Relaxed structures: NaLi2MoF6

In NaLi2MoF6, every Mo atom was replaced by Cr or W. Each began in the structure of NaLi2MoF6, and the atoms and the lattice relaxed within its symmetry.

NaLi2MoF6 (R-3), spin-polarized, relaxed in PBEsol (VASP):
{"group": "R-3", "cell": {"a": 5.294, "c": 14.859}, "sites": [["F", "18f", 0.0223, 0.7154, 0.9111], ["Li", "6c", 0, 0, 0.2013], ["Mo", "3a", 0, 0, 0], ["Na", "3b", 0, 0, 0.5]]}

NaLi2MoF6 (R-3), spin-polarized, relaxed in WC (SIESTA):
{"group": "R-3", "cell": {"a": 5.319, "c": 14.887}, "sites": [["F", "18f", 0.0214, 0.7179, 0.9101], ["Li", "6c", 0, 0, 0.1986], ["Mo", "3a", 0, 0, 0], ["Na", "3b", 0, 0, 0.5]]}

NaLi2CrF6 (R-3), spin-polarized, relaxed in PBEsol (VASP):
{"group": "R-3", "cell": {"a": 5.259, "c": 13.878}, "sites": [["Cr", "3b", 0, 0, 0.5], ["F", "18f", 0.0203, 0.298, 0.4163], ["Li", "6c", 0, 0, 0.2926], ["Na", "3a", 0, 0, 0]]}

NaLi2CrF6 (R-3), spin-polarized, relaxed in WC (SIESTA):
{"group": "R-3", "cell": {"a": 5.292, "c": 13.83}, "sites": [["Cr", "3a", 0, 0, 0], ["F", "18f", 0.0192, 0.7246, 0.9156], ["Li", "6c", 0, 0, 0.2051], ["Na", "3b", 0, 0, 0.5]]}

NaLi2WF6 (R-3), relaxed in PBEsol (VASP) (doubtful: a missing or small moment may come from starting with too little spin, or none):
{"group": "R-3", "cell": {"a": 5.251, "c": 15.227}, "sites": [["F", "18f", 0.0221, 0.2983, 0.4084], ["Li", "6c", 0, 0, 0.3013], ["Na", "3a", 0, 0, 0], ["W", "3b", 0, 0, 0.5]]}

NaLi2WF6 (R-3), relaxed in WC (SIESTA) (doubtful: a missing or small moment may come from starting with too little spin, or none):
{"group": "R-3", "cell": {"a": 5.294, "c": 15.134}, "sites": [["F", "18f", 0.0207, 0.7242, 0.9081], ["Li", "6c", 0, 0, 0.1975], ["Na", "3b", 0, 0, 0.5], ["W", "3a", 0, 0, 0]]}

NaLi2CrF6 (R-3), held on the lattice of NaLi2MoF6, spin-polarized, relaxed in r2SCAN (VASP):
{"group": "R-3", "cell": {"a": 5.242, "c": 14.935}, "sites": [["Cr", "3a", 0, 0, 0], ["F", "18f", 0.0124, 0.3598, 0.7339], ["Li", "6c", 0, 0, 0.3063], ["Na", "3b", 0, 0, 0.5]]}

NaLi2CrF6 (R-3), held on the lattice of NaLi2MoF6, spin-polarized, relaxed in PBEsol (VASP):
{"group": "R-3", "cell": {"a": 5.294, "c": 14.858}, "sites": [["Cr", "3b", 0, 0, 0.5], ["F", "18f", 0.0109, 0.6957, 0.5676], ["Li", "6c", 0, 0, 0.1987], ["Na", "3a", 0, 0, 0]]}

NaLi2CrF6 (R-3), held on the lattice of NaLi2MoF6, spin-polarized, relaxed in WC (SIESTA):
{"group": "R-3", "cell": {"a": 5.32, "c": 14.887}, "sites": [["Cr", "3b", 0, 0, 0.5], ["F", "18f", 0.0151, 0.6496, 0.233], ["Li", "6c", 0, 0, 0.194], ["Na", "3a", 0, 0, 0]]}
